Co2Br5Cl (Amm2)

Co2Br5Cl was derived from TiCl3 (P63/mcm) by replacing Ti by Co, then replacing 83.3% of the Cl by Br in an ordered pattern.

Structure relaxed by rev-vdW-DF2 in the program VASP. Also run on that structure: the hybrid HSE06 (VASP) and LDA (GPAW).

Computing times, on virtual CPUs of a shared server
Method | k-points | One run
rev-vdW-DF2 (VASP) | 5×5×4 | not given
LDA (GPAW) | 5×5×4 | 4.7 min on 2 CPUs
HSE06 (VASP) | 3×3×3 | not given
One run is the wall time to compute the 8-atom cell from scratch, at fixed geometry with those k-points, plus any analysis of its bands, orbitals and charges, which differs between methods.

The properties listed below are for a state with no moment on Co. The formation energy's elemental references include the Br2 molecule. In LDA, the valence edge lies off the points of symmetry and was only roughly located, which at times puts the hole mass 10% or more off.

The crystal is orthorhombic (Amm2). Its primitive cell in extended XYZ format, in Å:
8
Lattice="6.2514 -0.0374 0 -3.158 5.3951 0 0 0 5.8546" pbc="T T T"
Br 1.196 5.32 4.391
Br -0.941 1.645 1.464
Br 1.895 0.007 1.464
Br 4.009 3.696 4.391
Br 0.921 1.594 4.391
Cl 2.221 3.847 1.464
Co 3.083 5.34 0.014
Co 3.083 5.34 2.913

Band gap (eV): rev-vdW-DF2 gives 0.68, HSE06 gives 2.17, LDA gives 0.52
Formation energy (eV/atom): rev-vdW-DF2 gives −0.643
Volume per atom (Å³): rev-vdW-DF2 gives 24.60
Harmonic-mean electron mass (m_e): rev-vdW-DF2 gives 1.178, LDA gives 1.200
Harmonic-mean hole mass (m_e): LDA gives 3.29

In rev-vdW-DF2 the gap is nearly direct; the valence edge is mainly Co d and Br p; the conduction edge is mainly Co d and Br p.